Crystal record: Ta6MoW4Rh (Imm2)

This crystal was derived from Ta6Mo5Co (Immm) by replacing 80% of the Mo by W in an ordered pattern, then replacing Co by Ru, then replacing Ru by Rh.

Method
Our DFT code relaxed the cell in r2SCAN, with our DFT code's soft PAW datasets, plane waves to 500 eV, Gaussian smearing of 0.1 eV. A copy was also relaxed with the hybrid HSE06 (our DFT code) and the machine-learned potential SevenNet-l3i5.

Computing times, on virtual CPUs of a shared AMD EPYC server
Method | k-points | One run
r2SCAN (our DFT code) | 7×7×7 | 3.3 min on 1 CPU
r2SCAN (VASP) | 7×7×7 | not given
r2SCAN+rVV10 (our DFT code) | 7×7×7 | 97 s on 2 CPUs
HSE06 (our DFT code) | 7×7×7 | 90 s on 16 CPUs
SevenNet-l3i5 | n/a | under 1 s on 1 CPU
One run is the wall time to compute the 12-atom cell from scratch, at fixed geometry with those k-points, plus any analysis of its bands, orbitals and charges, which differs between methods.

HSE06 tends to make a metal's bands too wide and its moments too large, so a GGA is often nearer to measurement. The density of states is a broadened average over interpolated bands, and can be 20% or more from the value at the Fermi level itself.

Structure
The crystal is orthorhombic (Imm2). Its primitive cell in POSCAR format:
Ta6MoW4Rh
1.0
-4.5522 0 0
0 6.4245 0
2.2761 -3.2123 -6.8134
Rh W Mo Ta
1 4 1 6
Direct
0.5002 0.5002 0.0005
0.4994 0.9994 0.9988
0.8334 0.8334 0.6669
0.1658 0.6658 0.3316
0.8348 0.3348 0.6697
0.1663 0.1663 0.3327
0.0003 0.2476 0.0006
0.0003 0.7529 0.0006
0.6673 0.9194 0.3347
0.3324 0.0815 0.6647
0.6673 0.4153 0.3347
0.3324 0.5832 0.6647

Properties
Formation energy (eV/atom): r2SCAN gives −0.205, HSE06 gives −0.237, SevenNet-l3i5 gives −0.208
Volume per atom (Å³): r2SCAN gives 16.61, HSE06 gives 16.55, SevenNet-l3i5 gives 16.92
Bulk modulus (GPa): SevenNet-l3i5 gives 242
Density of states within 0.4 eV of E_F (states/eV per atom): r2SCAN gives 0.52, HSE06 gives 0.44

It has no band gap in r2SCAN, and the states at the Fermi level are mainly W d and Ta d. It has none in HSE06 either.

Stability
At 0 K, SevenNet-l3i5 finds no imaginary vibration in a supercell of 48 atoms.